Computed properties of Sn2TiO4 (P-3m1)

Sn2TiO4 was built from Mg2SiO4 (P-3m1) by replacing Si by Ti, then replacing Mg by Sn.

How was it computed?
The geometry is from HSE06 (our DFT code, 420 eV cutoff) under symmetry constraints. Single-point runs followed with G0W0@HSE06 (VASP).

Computing times, on virtual CPUs of a shared Intel Xeon server
Method | k-points | One run
HSE06 (our DFT code) | 5×5×6 | 74 s on 6 CPUs
r2SCAN (our DFT code) | 5×5×6 | 65 s on 1 CPU
r2SCAN+rVV10 (our DFT code) | 5×5×6 | 40 s on 1 CPU
CAM-B3LYP (our DFT code) | 3×3×3 | 94 s on 1 CPU
G0W0@HSE06 (VASP) | 3×3×3 | not given
evGW0@r2SCAN (VASP) | 3×3×3 | not given
PBEsol+DMFT (w2dynamics) | 6×6×6 | not given
One run is the wall time to compute the 14-atom cell from scratch, at fixed geometry with those k-points, plus any analysis of its bands, orbitals and charges, which differs between methods. Semilocal runs correct the energies, forces and stresses of CAM-B3LYP (our DFT code) for a coarse k-mesh, and a single run's time leaves them out. DMFT's k-points and times are for primitive cells, which can have fewer atoms, and one run covers its bands and all the iterations of its loop.

A machine-learned potential finds that this structure, once disturbed, distorts and gains at least 95 meV per atom. The G0W0@HSE06 k-mesh misses a band edge, which was reached by a step of 0.10 eV along the r2SCAN bands.

Where are the atoms?
The crystal is trigonal (P-3m1). Its primitive cell in POSCAR format:
Sn2TiO4
1.0
5.9664 0 -3.4447
-5.9664 0 -3.4447
0 5.7781 0
O Sn Ti
8 4 2
Direct
0.3333 0.6667 0.7464
0.6667 0.3333 0.2536
0.1967 0.8033 0.2045
0.8033 0.1967 0.7955
0.1967 0.3935 0.2045
0.8033 0.6065 0.7955
0.6065 0.8033 0.2045
0.3935 0.1967 0.7955
0 0 0
0.5 0 0.5
0 0.5 0.5
0.5 0.5 0.5
0.3333 0.6667 0.0633
0.6667 0.3333 0.9367

What is known of its stability?
At 0 K, HSE06 finds it unstable, with imaginary vibration at the zone centre (down to 214i cm⁻¹).

What does the calculation predict?
Property | Method and value
Band gap (eV) | HSE06 gives 2.55, G0W0@HSE06 gives 2.97
Formation energy (eV/atom) | HSE06 gives −1.728
Volume per atom (Å³) | HSE06 gives 16.96

In HSE06 the gap is indirect. The self-consistent evGW0@r2SCAN in the program VASP gives a band gap of 2.78 eV. CAM-B3LYP typically makes a semiconductor's gap 2.5 eV too wide. The hybrid CAM-B3LYP in our DFT code disagrees on the band gap, giving 5.24 eV. Dynamical mean-field theory (PBEsol+DMFT in w2dynamics; U = 4.6 eV and J = 0.57 eV on Ti d; a static U of 8 eV on O p) describes the paramagnet at 600 K. Such results depend on U and J, and a gap is typically 0.6 eV off. The paramagnet is an insulator, whose states are 8% Ti d just below the gap and 25% just above. It has a gap of about 2.6 eV and no large unscreened d moment.

What has been measured?
A sample of this composition has been made, with a cell that fits P42/mbc (quoted by Burton et al., 2012).